Relaxed structures: Ge3Si2C

Biaxial strain was applied to Ge3Si2C in the (0001) plane. Positive strain is tensile. The atoms and the rest of the lattice relaxed, so that the only stress is the imposed one.

Ge3Si2C (P3m1), -0.5% biaxial strain in the (0001) plane, relaxed in PBE (GPAW):
{"group": "P3m1", "cell": {"a": 3.736, "c": 9.305}, "sites": [["C", "1a", 0, 0, 0.5853], ["Ge", "1a", 0, 0, 0.801], ["Ge", "1b", "1/3", "2/3", 0.5228], ["Ge", "1c", "2/3", "1/3", 0.9109], ["Si", "1b", "1/3", "2/3", 0.2602], ["Si", "1c", "2/3", "1/3", 0.1699]]}

Ge3Si2C (P3m1), -0.5% biaxial strain in the (0001) plane, relaxed in AM05 (VASP):
{"group": "P3m1", "cell": {"a": 3.699, "c": 9.242}, "sites": [["C", "1a", 0, 0, 0.5848], ["Ge", "1a", 0, 0, 0.8009], ["Ge", "1b", "1/3", "2/3", 0.523], ["Ge", "1c", "2/3", "1/3", 0.9111], ["Si", "1b", "1/3", "2/3", 0.2609], ["Si", "1c", "2/3", "1/3", 0.1694]]}

Ge3Si2C (P3m1), -1% biaxial strain in the (0001) plane, relaxed in PBE (GPAW):
{"group": "P3m1", "cell": {"a": 3.717, "c": 9.324}, "sites": [["C", "1a", 0, 0, 0.5852], ["Ge", "1a", 0, 0, 0.8005], ["Ge", "1b", "1/3", "2/3", 0.5228], ["Ge", "1c", "2/3", "1/3", 0.9112], ["Si", "1b", "1/3", "2/3", 0.2607], ["Si", "1c", "2/3", "1/3", 0.1696]]}

Ge3Si2C (P3m1), -1% biaxial strain in the (0001) plane, relaxed in AM05 (VASP):
{"group": "P3m1", "cell": {"a": 3.68, "c": 9.264}, "sites": [["C", "1a", 0, 0, 0.5848], ["Ge", "1a", 0, 0, 0.8003], ["Ge", "1b", "1/3", "2/3", 0.5229], ["Ge", "1c", "2/3", "1/3", 0.9115], ["Si", "1b", "1/3", "2/3", 0.2614], ["Si", "1c", "2/3", "1/3", 0.1691]]}

Ge3Si2C (P3m1), -1.5% biaxial strain in the (0001) plane, relaxed in PBE (GPAW):
{"group": "P3m1", "cell": {"a": 3.698, "c": 9.344}, "sites": [["C", "1a", 0, 0, 0.5852], ["Ge", "1a", 0, 0, 0.8001], ["Ge", "1b", "1/3", "2/3", 0.5227], ["Ge", "1c", "2/3", "1/3", 0.9116], ["Si", "1b", "1/3", "2/3", 0.2612], ["Si", "1c", "2/3", "1/3", 0.1693]]}

Ge3Si2C (P3m1), -1.5% biaxial strain in the (0001) plane, relaxed in AM05 (VASP):
{"group": "P3m1", "cell": {"a": 3.661, "c": 9.289}, "sites": [["C", "1a", 0, 0, 0.5848], ["Ge", "1a", 0, 0, 0.7997], ["Ge", "1b", "1/3", "2/3", 0.5227], ["Ge", "1c", "2/3", "1/3", 0.9121], ["Si", "1b", "1/3", "2/3", 0.262], ["Si", "1c", "2/3", "1/3", 0.1688]]}

Ge3Si2C (P3m1), -1.5% biaxial strain in the (0001) plane, other dimensions held, relaxed in PBE (GPAW):
{"group": "P3m1", "cell": {"a": 3.698, "c": 9.287}, "sites": [["C", "1a", 0, 0, 0.5848], ["Ge", "1a", 0, 0, 0.8004], ["Ge", "1b", "1/3", "2/3", 0.5227], ["Ge", "1c", "2/3", "1/3", 0.9115], ["Si", "1b", "1/3", "2/3", 0.261], ["Si", "1c", "2/3", "1/3", 0.1695]]}

Ge3Si2C (P3m1), -1.5% biaxial strain in the (0001) plane, other dimensions held, relaxed in AM05 (VASP):
{"group": "P3m1", "cell": {"a": 3.661, "c": 9.224}, "sites": [["C", "1a", 0, 0, 0.5844], ["Ge", "1a", 0, 0, 0.8001], ["Ge", "1b", "1/3", "2/3", 0.5228], ["Ge", "1c", "2/3", "1/3", 0.9119], ["Si", "1b", "1/3", "2/3", 0.2618], ["Si", "1c", "2/3", "1/3", 0.1691]]}
